Relaxed structures: MgNi4Ga3

In MgNi4Ga3, one Ga atom in 12 (8-fold site) was replaced by Al, Si or In. All runs used one cell of 32 atoms, in which the atoms and the lattice relaxed.

MgNi4Ga3 (R-3m), relaxed in optPBE-vdW (VASP):
{"group": "R-3m", "cell": {"a": 4.17, "c": 20.463}, "sites": [["Ga", "3b", 0, 0, 0.5], ["Ga", "6c", 0, 0, 0.2549], ["Mg", "3a", 0, 0, 0], ["Ni", "6c", 0, 0, 0.1296], ["Ni", "6c", 0, 0, 0.3819]]}

MgNi4Ga3 (R-3m), relaxed in HSE06 (our DFT code):
{"group": "R-3m", "cell": {"a": 4.121, "c": 20.153}, "sites": [["Ga", "3b", 0, 0, 0.5], ["Ga", "6c", 0, 0, 0.2541], ["Mg", "3a", 0, 0, 0], ["Ni", "6c", 0, 0, 0.1296], ["Ni", "6c", 0, 0, 0.382]]}

Al substituting for Ga (8-fold site) in MgNi4Ga3 (R-3m), 1 in 12, relaxed in r2SCAN (our DFT code):
{"group": "R-3m", "cell": {"a": 8.204, "c": 20.153}, "sites": [["Al", "3a", 0, 0, 0], ["Ga", "6c", 0, 0, 0.246], ["Ga", "9e", 0, 0.5, 0], ["Ga", "18h", 0.0021, 0.501, 0.7534], ["Mg", "3b", 0, 0, 0.5], ["Mg", "9d", 0, 0.5, 0.5], ["Ni", "6c", 0, 0, 0.1192], ["Ni", "6c", 0, 0, 0.3709], ["Ni", "18h", 0.0003, 0.5002, 0.3708], ["Ni", "18h", 0.0004, 0.5002, 0.1186]]}

Al substituting for Ga (8-fold site) in MgNi4Ga3 (R-3m), 1 in 12, relaxed in PBEsol (our DFT code):
{"group": "R-3m", "cell": {"a": 8.192, "c": 20.111}, "sites": [["Al", "3a", 0, 0, 0], ["Ga", "6c", 0, 0, 0.246], ["Ga", "9e", 0, 0.5, 0], ["Ga", "18h", 0.002, 0.501, 0.7535], ["Mg", "3b", 0, 0, 0.5], ["Mg", "9d", 0, 0.5, 0.5], ["Ni", "6c", 0, 0, 0.1193], ["Ni", "6c", 0, 0, 0.3707], ["Ni", "18h", 0.0005, 0.5002, 0.1187], ["Ni", "18h", 0.0006, 0.5003, 0.3707]]}

Al substituting for Ga (8-fold site) in MgNi4Ga3 (R-3m), 1 in 12, relaxed in optPBE-vdW (VASP):
{"group": "R-3m", "cell": {"a": 8.332, "c": 20.452}, "sites": [["Al", "3b", 0, 0, 0.5], ["Ga", "6c", 0, 0, 0.2548], ["Ga", "9d", 0, 0.5, 0.5], ["Ga", "18h", 0.002, 0.501, 0.2542], ["Mg", "3a", 0, 0, 0], ["Mg", "9e", 0, 0.5, 0], ["Ni", "6c", 0, 0, 0.1294], ["Ni", "6c", 0, 0, 0.3814], ["Ni", "18h", 0.0005, 0.5002, 0.6184], ["Ni", "18h", 0.0005, 0.5003, 0.1295]]}

Al substituting for Ga (8-fold site) in MgNi4Ga3 (R-3m), 1 in 12, relaxed in HSE06 (our DFT code):
{"group": "R-3m", "cell": {"a": 8.233, "c": 20.162}, "sites": [["Al", "3a", 0, 0, 0], ["Ga", "6c", 0, 0, 0.246], ["Ga", "9e", 0, 0.5, 0], ["Ga", "18h", 0.0016, 0.5008, 0.7536], ["Mg", "3b", 0, 0, 0.5], ["Mg", "9d", 0, 0.5, 0.5], ["Ni", "6c", 0, 0, 0.1184], ["Ni", "6c", 0, 0, 0.3705], ["Ni", "18h", 0.0001, 0.5001, 0.1181], ["Ni", "18h", 0.0007, 0.5003, 0.6295]]}

Si substituting for Ga (8-fold site) in MgNi4Ga3 (R-3m), 1 in 12, relaxed in r2SCAN (our DFT code):
{"group": "R-3m", "cell": {"a": 8.196, "c": 20.154}, "sites": [["Ga", "6c", 0, 0, 0.2462], ["Ga", "9e", 0, 0.5, 0], ["Ga", "18h", 0.0028, 0.5014, 0.2453], ["Mg", "3b", 0, 0, 0.5], ["Mg", "9d", 0, 0.5, 0.5], ["Ni", "6c", 0, 0, 0.1134], ["Ni", "6c", 0, 0, 0.3703], ["Ni", "18h", 0.0011, 0.5005, 0.882], ["Ni", "18h", 0.011, 0.5055, 0.6301], ["Si", "3a", 0, 0, 0]]}

Si substituting for Ga (8-fold site) in MgNi4Ga3 (R-3m), 1 in 12, relaxed in PBEsol (our DFT code):
{"group": "R-3m", "cell": {"a": 8.183, "c": 20.108}, "sites": [["Ga", "6c", 0, 0, 0.2539], ["Ga", "9d", 0, 0.5, 0.5], ["Ga", "18h", 0.0029, 0.5014, 0.7452], ["Mg", "3a", 0, 0, 0], ["Mg", "9e", 0, 0.5, 0], ["Ni", "6c", 0, 0, 0.1299], ["Ni", "6c", 0, 0, 0.3862], ["Ni", "18h", 0.001, 0.5005, 0.3818], ["Ni", "18h", 0.0108, 0.5054, 0.1303], ["Si", "3b", 0, 0, 0.5]]}

Si substituting for Ga (8-fold site) in MgNi4Ga3 (R-3m), 1 in 12, relaxed in optPBE-vdW (VASP):
{"group": "R-3m", "cell": {"a": 8.326, "c": 20.464}, "sites": [["Ga", "6c", 0, 0, 0.2454], ["Ga", "9e", 0, 0.5, 0], ["Ga", "18h", 0.0032, 0.5016, 0.2444], ["Mg", "3b", 0, 0, 0.5], ["Mg", "9d", 0, 0.5, 0.5], ["Ni", "6c", 0, 0, 0.1132], ["Ni", "6c", 0, 0, 0.37], ["Ni", "18h", 0.0014, 0.5007, 0.8823], ["Ni", "18h", 0.0119, 0.506, 0.6304], ["Si", "3a", 0, 0, 0]]}

Si substituting for Ga (8-fold site) in MgNi4Ga3 (R-3m), 1 in 12, relaxed in HSE06 (our DFT code):
{"group": "R-3m", "cell": {"a": 8.226, "c": 20.148}, "sites": [["Ga", "6c", 0, 0, 0.2465], ["Ga", "9e", 0, 0.5, 0], ["Ga", "18h", 0.0035, 0.5017, 0.2454], ["Mg", "3b", 0, 0, 0.5], ["Mg", "9d", 0, 0.5, 0.5], ["Ni", "6c", 0, 0, 0.1128], ["Ni", "6c", 0, 0, 0.3699], ["Ni", "18h", 0.0016, 0.5008, 0.8821], ["Ni", "18h", 0.0125, 0.5062, 0.6304], ["Si", "3a", 0, 0, 0]]}

In substituting for Ga (8-fold site) in MgNi4Ga3 (R-3m), 1 in 12, relaxed in r2SCAN (our DFT code):
{"group": "R-3m", "cell": {"a": 8.265, "c": 20.237}, "sites": [["Ga", "6c", 0, 0, 0.2537], ["Ga", "9d", 0, 0.5, 0.5], ["Ga", "18h", 0.0007, 0.5003, 0.2545], ["In", "3b", 0, 0, 0.5], ["Mg", "3a", 0, 0, 0], ["Mg", "9e", 0, 0.5, 0], ["Ni", "6c", 0, 0, 0.1279], ["Ni", "6c", 0, 0, 0.3749], ["Ni", "18h", 0.0008, 0.5004, 0.6188], ["Ni", "18h", 0.014, 0.507, 0.871]]}

In substituting for Ga (8-fold site) in MgNi4Ga3 (R-3m), 1 in 12, relaxed in PBEsol (our DFT code):
{"group": "R-3m", "cell": {"a": 8.249, "c": 20.191}, "sites": [["Ga", "6c", 0, 0, 0.2464], ["Ga", "9e", 0, 0.5, 0], ["Ga", "18h", 0.0007, 0.5003, 0.7545], ["In", "3a", 0, 0, 0], ["Mg", "3b", 0, 0, 0.5], ["Mg", "9d", 0, 0.5, 0.5], ["Ni", "6c", 0, 0, 0.1251], ["Ni", "6c", 0, 0, 0.3719], ["Ni", "18h", 0.0006, 0.5003, 0.1188], ["Ni", "18h", 0.0139, 0.5069, 0.3708]]}

In substituting for Ga (8-fold site) in MgNi4Ga3 (R-3m), 1 in 12, relaxed in optPBE-vdW (VASP):
{"group": "R-3m", "cell": {"a": 8.395, "c": 20.54}, "sites": [["Ga", "6c", 0, 0, 0.2458], ["Ga", "9e", 0, 0.5, 0], ["Ga", "18h", 0.0009, 0.5004, 0.7553], ["In", "3a", 0, 0, 0], ["Mg", "3b", 0, 0, 0.5], ["Mg", "9d", 0, 0.5, 0.5], ["Ni", "6c", 0, 0, 0.1251], ["Ni", "6c", 0, 0, 0.3722], ["Ni", "18h", 0.0007, 0.5004, 0.1186], ["Ni", "18h", 0.0149, 0.5074, 0.3706]]}

In substituting for Ga (8-fold site) in MgNi4Ga3 (R-3m), 1 in 12, relaxed in HSE06 (our DFT code):
{"group": "R-3m", "cell": {"a": 8.296, "c": 20.22}, "sites": [["Ga", "6c", 0, 0, 0.2535], ["Ga", "9d", 0, 0.5, 0.5], ["Ga", "18h", 0.0018, 0.5009, 0.2543], ["In", "3b", 0, 0, 0.5], ["Mg", "3a", 0, 0, 0], ["Mg", "9e", 0, 0.5, 0], ["Ni", "6c", 0, 0, 0.1274], ["Ni", "6c", 0, 0, 0.3746], ["Ni", "18h", 0.0023, 0.5011, 0.6187], ["Ni", "18h", 0.0152, 0.5076, 0.8704]]}
